Relaxed structures: ZrPtSe4

One point defect at a time was put into ZrPtSe4: Pt interstitial; Li interstitial. The perfect cell has 36 atoms. Its lattice was held, and the atoms relaxed.

ZrPtSe4 (C2/m), relaxed in r2SCAN+D3(BJ):
{"group": "C2/m", "cell": {"a": 13.972, "b": 3.741, "c": 12.464, "beta": 117.52}, "sites": [["Pt", "4i", 0.2464, 0.5, 0.8723], ["Se", "4i", 0.1104, 0.5, 0.6442], ["Se", "4i", 0.1277, 0, 0.3845], ["Se", "4i", 0.134, 0.5, 0.1343], ["Se", "4i", 0.142, 0, 0.904], ["Zr", "4i", 0.2391, 0, 0.6269]]}

ZrPtSe4 (C2/m), relaxed in rVV10:
{"group": "C2/m", "cell": {"a": 13.997, "b": 3.804, "c": 12.679, "beta": 118.28}, "sites": [["Pt", "4i", 0.246, 0.5, 0.8711], ["Se", "4i", 0.1072, 0.5, 0.6394], ["Se", "4i", 0.1251, 0, 0.3824], ["Se", "4i", 0.1313, 0.5, 0.1343], ["Se", "4i", 0.1385, 0, 0.9017], ["Zr", "4i", 0.2389, 0, 0.626]]}

ZrPtSe4 (C2/m), relaxed in r2SCAN+rVV10:
{"group": "C2/m", "cell": {"a": 14.031, "b": 3.743, "c": 12.464, "beta": 117.41}, "sites": [["Pt", "4i", 0.2463, 0.5, 0.8723], ["Se", "4i", 0.1106, 0.5, 0.6444], ["Se", "4i", 0.1283, 0, 0.3846], ["Se", "4i", 0.1345, 0.5, 0.1343], ["Se", "4i", 0.1425, 0, 0.9042], ["Zr", "4i", 0.239, 0, 0.6271]]}

A neutral Pt interstitial in ZrPtSe4 (C2/m), 36-atom cell, relaxed in r2SCAN+D3(BJ):
37
Lattice="6.9821 5.6122 0.2399 -6.9821 5.6122 -0.2399 0.8478 -5.6122 11.0899" pbc="T T T"
Se -2.63 3.698 0.901
Se -2.63 7.526 0.901
Pt -4.243 5.612 1.212
Se 4.327 5.612 1.261
Se 0.999 1.857 1.465
Pt 2.664 3.763 1.509
Pt 2.664 7.461 1.509
Se 0.999 9.367 1.465
Se 0.927 5.612 1.599
Se -3.71 1.896 3.803
Zr -5.63 3.759 3.829
Se -3.711 5.612 3.764
Se 3.272 3.716 4.043
Zr 1.352 1.853 4.069
Zr 1.397 5.612 4.2
Se -0.548 0 4.327
Se -0.544 3.729 4.299
Se -0.544 7.495 4.299
Se 1.467 -1.901 6.848
Se 1.467 1.901 6.848
Se 1.393 5.612 6.883
Se -2.389 1.855 6.987
Zr -0.488 3.696 6.994
Zr -0.507 0 7.103
Zr 6.494 1.916 7.234
Se 4.593 3.757 7.227
Se 4.566 0 7.322
Pt 2.219 0 8.534
Pt -1.841 -1.872 9.499
Pt -1.841 1.872 9.499
Se -0.172 -3.758 9.621
Se -0.172 3.758 9.621
Se 0.029 0 9.71
Se -3.473 0 9.796
Pt 5.11 0 9.876
Se 3.337 -1.792 10.063
Se 3.337 1.792 10.063

A neutral Pt interstitial in ZrPtSe4 (C2/m), 36-atom cell, relaxed in rVV10:
37
Lattice="6.9964 5.7053 0.1648 -6.9964 5.7053 -0.1648 0.727 -5.7053 11.1858" pbc="T T T"
Se -2.603 3.763 0.971
Se -2.603 7.648 0.971
Pt -4.265 5.705 1.287
Se 4.372 5.705 1.281
Se 0.952 1.892 1.445
Se 0.952 9.519 1.445
Pt 2.664 3.825 1.542
Pt 2.664 7.586 1.542
Se 0.876 5.705 1.6
Zr -5.687 3.817 3.906
Se -3.745 5.705 3.899
Se -3.737 1.931 3.973
Zr 1.31 1.888 4.071
Se 3.259 3.774 4.138
Zr 1.372 5.705 4.216
Se -0.617 0 4.343
Se -0.614 3.794 4.311
Se -0.614 7.616 4.311
Se 1.389 -1.947 6.883
Se 1.389 1.947 6.883
Se 1.325 5.705 6.946
Se -2.513 1.888 7.027
Zr -0.574 3.757 7.043
Zr -0.612 0 7.163
Zr 6.422 1.949 7.207
Se 4.483 3.817 7.191
Se 4.488 0 7.3
Pt 2.122 0 8.557
Pt -1.953 -1.902 9.594
Pt -1.953 1.902 9.594
Se -0.231 -3.807 9.708
Se -0.231 3.807 9.708
Se -0.077 0 9.82
Se -3.634 0 9.904
Pt 5.042 0 9.929
Se 3.231 -1.83 10.128
Se 3.231 1.83 10.128

A neutral Pt interstitial in ZrPtSe4 (C2/m), 36-atom cell, relaxed in r2SCAN+rVV10:
37
Lattice="7.0107 5.615 0.255 -7.0107 5.615 -0.255 0.8749 -5.615 11.1035" pbc="T T T"
Se -2.645 3.699 0.892
Se -2.645 7.531 0.892
Pt -4.258 5.615 1.204
Se 4.337 5.615 1.265
Se 1.011 1.856 1.469
Pt 2.675 3.766 1.512
Pt 2.675 7.464 1.512
Se 1.011 9.374 1.469
Se 0.936 5.615 1.603
Se -3.718 1.896 3.791
Zr -5.64 3.761 3.82
Se -3.718 5.615 3.756
Se 3.292 3.719 4.046
Zr 1.371 1.854 4.075
Zr 1.412 5.615 4.206
Se -0.532 0 4.335
Se -0.529 3.729 4.307
Se -0.529 7.501 4.307
Se 1.486 -1.902 6.861
Se 1.486 1.902 6.861
Se 1.406 5.615 6.892
Se -2.377 1.854 6.993
Zr -0.477 3.697 7.006
Zr -0.488 0 7.114
Se 4.633 3.761 7.248
Se 4.6 0 7.341
Zr 6.534 1.918 7.261
Pt 2.246 0 8.549
Pt -1.827 -1.873 9.505
Pt -1.827 1.873 9.505
Se -0.161 -3.761 9.634
Se -0.161 3.761 9.634
Se 0.051 0 9.722
Se -3.459 0 9.801
Pt 5.145 0 9.893
Se 3.372 -1.791 10.079
Se 3.372 1.791 10.079

A neutral Li interstitial in ZrPtSe4 (C2/m), 36-atom cell, relaxed in r2SCAN+D3(BJ):
37
Lattice="6.9821 5.6122 0.2399 -6.9821 5.6122 -0.2399 0.8478 -5.6122 11.0899" pbc="T T T"
Se -2.57 3.743 0.967
Se -2.57 7.482 0.967
Se 4.394 5.612 1.244
Pt -4.237 5.612 1.27
Se 1.014 1.869 1.489
Pt 2.728 3.747 1.539
Se 0.99 5.612 1.533
Pt 2.728 7.477 1.539
Se 1.014 9.356 1.489
Se -3.718 1.877 3.82
Se -3.717 5.612 3.812
Zr -5.62 3.748 3.851
Zr 1.362 1.865 4.09
Se 3.264 3.735 4.06
Zr 1.366 5.612 4.15
Se -0.573 0 4.253
Se -0.558 3.735 4.262
Se -0.558 7.49 4.262
Se 1.412 -1.856 6.837
Se 1.412 1.856 6.837
Zr -0.598 0 6.948
Se 1.426 5.612 6.857
Se -2.428 1.899 7.037
Zr -0.474 3.727 6.95
Zr 6.508 1.885 7.19
Se 4.606 0 7.294
Se 4.554 3.713 7.277
Li 2.291 0 8.426
Se -0.171 -3.746 9.593
Pt -1.885 -1.869 9.566
Se -0.146 0 9.589
Pt -1.885 1.869 9.566
Se -0.171 3.746 9.593
Se -3.555 0 9.871
Pt 5.091 0 9.852
Se 3.409 -1.874 10.151
Se 3.409 1.874 10.151

A neutral Li interstitial in ZrPtSe4 (C2/m), 36-atom cell, relaxed in rVV10:
37
Lattice="6.9964 5.7053 0.1648 -6.9964 5.7053 -0.1648 0.727 -5.7053 11.1858" pbc="T T T"
Se -2.549 3.806 1.046
Se -2.549 7.604 1.046
Se 4.419 5.705 1.256
Pt -4.265 5.705 1.364
Se 0.952 1.901 1.479
Se 0.911 5.705 1.519
Se 0.952 9.509 1.479
Pt 2.711 3.812 1.563
Pt 2.711 7.598 1.563
Zr -5.678 3.817 3.935
Se -3.75 1.913 3.97
Se -3.752 5.705 3.962
Zr 1.319 1.888 4.1
Se 3.246 3.792 4.135
Zr 1.347 5.705 4.138
Se -0.644 0 4.284
Se -0.629 3.801 4.263
Se -0.629 7.61 4.263
Se 1.356 -1.887 6.899
Se 1.356 1.887 6.899
Se 1.387 5.705 6.912
Zr -0.7 0 7.027
Zr -0.521 3.789 6.96
Se -2.529 1.94 7.091
Zr 6.475 1.916 7.125
Se 4.544 0 7.277
Se 4.468 3.765 7.256
Li 2.244 0 8.451
Se -0.265 -3.816 9.669
Pt -1.996 -1.896 9.68
Se -0.212 0 9.692
Pt -1.996 1.896 9.68
Se -0.265 3.816 9.669
Pt 4.979 0 9.9
Se -3.705 0 9.997
Se 3.268 -1.918 10.209
Se 3.268 1.918 10.209

A neutral Li interstitial in ZrPtSe4 (C2/m), 36-atom cell, relaxed in r2SCAN+rVV10:
37
Lattice="7.0107 5.615 0.255 -7.0107 5.615 -0.255 0.8749 -5.615 11.1035" pbc="T T T"
Se -2.585 3.744 0.959
Se -2.585 7.486 0.959
Pt -4.252 5.615 1.262
Se 4.409 5.615 1.251
Se 1.028 1.87 1.492
Pt 2.743 3.749 1.545
Se 1.007 5.615 1.538
Pt 2.743 7.481 1.545
Se 1.028 9.36 1.492
Se -3.727 1.878 3.812
Zr -5.633 3.749 3.841
Se -3.726 5.615 3.803
Zr 1.378 1.866 4.096
Se 3.284 3.737 4.067
Zr 1.381 5.615 4.159
Se -0.56 0 4.259
Se -0.544 3.737 4.269
Se -0.544 7.493 4.269
Se 1.426 -1.857 6.845
Se 1.426 1.857 6.845
Se 1.439 5.615 6.867
Zr -0.585 0 6.958
Se -2.421 1.9 7.042
Zr -0.464 3.729 6.962
Zr 6.547 1.886 7.217
Se 4.642 0 7.314
Se 4.59 3.715 7.297
Li 2.315 0 8.436
Se -0.157 -3.747 9.605
Pt -1.873 -1.87 9.572
Se -0.134 0 9.601
Pt -1.873 1.87 9.572
Se -0.157 3.747 9.605
Se -3.544 0 9.876
Pt 5.133 0 9.871
Se 3.451 -1.875 10.17
Se 3.451 1.875 10.17
